Crystal record: ErZrFe2Zn (P42/mnm)

The starting structure is that of Zr2Au2In (P42/mnm), with the Zr on one of its sites replaced by Er, Au replaced by Fe, and In replaced by Zn.

VASP relaxed the atoms and the lattice in PBE, with PBE PAW potentials (Fe_pv, Zn, Zr_sv, Er_3), a 520 eV cutoff, Gaussian smearing of 0.1 eV and 4×4×4 k-points along the computed cell's own vectors. The spins are collinear and spin–orbit coupling is left out, so no moment has an orbital part. An atom's moment is the part within a sphere round it, so the atoms' moments needn't add up to the cell's. In a test, such moments on V to Ni lay typically 0.2 to 0.4 μB from measured ordered moments. In a test, a search of spin orders like the one below ended with antiparallel spins for three in four known antiferromagnets, and with parallel ones for seven in eight ferromagnets.

Computing times, on virtual CPUs of a shared server
Method | k-points | Work | Runs | Total CPU time
PBE (VASP) | 4×4×4 | 1 cell of 20 atoms, relaxed | 5 | 8.1 h
A total includes any relaxation, mostly from another method's geometry, and further runs for band edges, spin states, other properties or references, whose cells and meshes can differ.

The 4f electrons of Er are frozen in the core, as in Er³⁺, so no computed moment includes theirs. By Hund's rules the free ion has 9 μB, from spin and orbit together, and a crystal's field can lower that. The PBE formation energy is against the pure elements, each relaxed by the same method, and has no fitted corrections. In a test on known compounds, such values lay typically 0.05 eV per atom from measured enthalpies, and over 0.18 in one case of ten. It doesn't show whether the crystal is stable against other compounds.

The crystal is tetragonal (P42/mnm). Its 20-atom cell in fractional coordinates:
a, b, c = 6.758, 6.758, 7.712 Å; α, β, γ = 90°, 90°, 90°
Fe 0.3843 0.3843 0.2566
Fe 0.6157 0.6157 0.7434
Fe 0.6157 0.6157 0.2566
Fe 0.8843 0.1157 0.7566
Fe 0.8843 0.1157 0.2434
Fe 0.3843 0.3843 0.7434
Fe 0.1157 0.8843 0.2434
Fe 0.1157 0.8843 0.7566
Zn 0.5 0 0.25
Zn 0.5 0 0.75
Zn 0 0.5 0.25
Zn 0 0.5 0.75
Zr 0.1809 0.1809 0
Zr 0.8191 0.8191 0
Zr 0.6809 0.3191 0.5
Zr 0.3191 0.6809 0.5
Er 0.679 0.321 0
Er 0.321 0.679 0
Er 0.821 0.821 0.5
Er 0.179 0.179 0.5

Spin moments in μB, without the 4f electrons of Er, in the same order of atoms:
PBE: 1.79 1.79 1.79 1.79 1.79 1.79 1.79 1.79 −0.03 −0.03 −0.03 −0.03 −0.31 −0.31 −0.31 −0.31 −0.20 −0.20 −0.20 −0.20

Net spin moment of the 20-atom cell, without the 4f electrons of Er: PBE gives 11.26 μB
Formation energy: PBE gives −0.105 eV/atom
Volume: PBE gives 17.61 Å³ per atom

In PBE the state given has parallel spins, and no gap or one of under 0.1 eV. Its spins started with sizes of 3 μB on Fe. The crystal was first relaxed from a start with parallel spins, and two other patterns of signs were then tried at that geometry. The first state is the one given. The nearest other had antiparallel spins that cancel, and lay 38 meV per atom of Fe above it. An order that wasn't tried may lie lower. The relaxation kept the symmetry of the atoms and their starting spins. Any distortions of under 0.02 Å were then averaged out.